Relaxed structures: ZrHf2C2Si

Biaxial strain was applied to ZrHf2C2Si in the (0001) plane. Positive strain is tensile. The atoms and the rest of the lattice relaxed, so that the only stress is the imposed one.

ZrHf2C2Si (P3m1), unstable to distortion according to a learned potential, relaxed in PBEsol (VASP):
{"group": "P3m1", "cell": {"a": 3.283, "c": 9.276}, "sites": [["C", "1b", "1/3", "2/3", 0.852], ["C", "1c", "2/3", "1/3", 0.1443], ["Hf", "1a", 0, 0, 0.9996], ["Hf", "1c", "2/3", "1/3", 0.7245], ["Si", "1a", 0, 0, 0.5024], ["Zr", "1b", "1/3", "2/3", 0.2772]]}

ZrHf2C2Si (P3m1), -1.2% biaxial strain in the (0001) plane, relaxed in PBEsol (VASP):
{"group": "P3m1", "cell": {"a": 3.244, "c": 9.357}, "sites": [["C", "1b", "1/3", "2/3", 0.8526], ["C", "1c", "2/3", "1/3", 0.1437], ["Hf", "1a", 0, 0, 0.9996], ["Hf", "1c", "2/3", "1/3", 0.7249], ["Si", "1a", 0, 0, 0.5024], ["Zr", "1b", "1/3", "2/3", 0.2768]]}

ZrHf2C2Si (P3m1), -2.4% biaxial strain in the (0001) plane, relaxed in PBEsol (VASP):
{"group": "P3m1", "cell": {"a": 3.204, "c": 9.443}, "sites": [["C", "1b", "1/3", "2/3", 0.853], ["C", "1c", "2/3", "1/3", 0.1431], ["Hf", "1a", 0, 0, 0.9996], ["Hf", "1c", "2/3", "1/3", 0.7251], ["Si", "1a", 0, 0, 0.5025], ["Zr", "1b", "1/3", "2/3", 0.2766]]}

ZrHf2C2Si (P3m1), -3.6% biaxial strain in the (0001) plane, relaxed in PBEsol (VASP):
{"group": "P3m1", "cell": {"a": 3.165, "c": 9.533}, "sites": [["C", "1b", "1/3", "2/3", 0.8534], ["C", "1c", "2/3", "1/3", 0.1426], ["Hf", "1a", 0, 0, 0.9996], ["Hf", "1c", "2/3", "1/3", 0.7253], ["Si", "1a", 0, 0, 0.5025], ["Zr", "1b", "1/3", "2/3", 0.2765]]}

ZrHf2C2Si (P3m1), -3.6% biaxial strain in the (0001) plane, other dimensions held, relaxed in PBEsol (VASP):
{"group": "P3m1", "cell": {"a": 3.165, "c": 9.276}, "sites": [["C", "1b", "1/3", "2/3", 0.8522], ["C", "1c", "2/3", "1/3", 0.1442], ["Hf", "1a", 0, 0, 0.9995], ["Hf", "1c", "2/3", "1/3", 0.7219], ["Si", "1a", 0, 0, 0.5023], ["Zr", "1b", "1/3", "2/3", 0.2798]]}
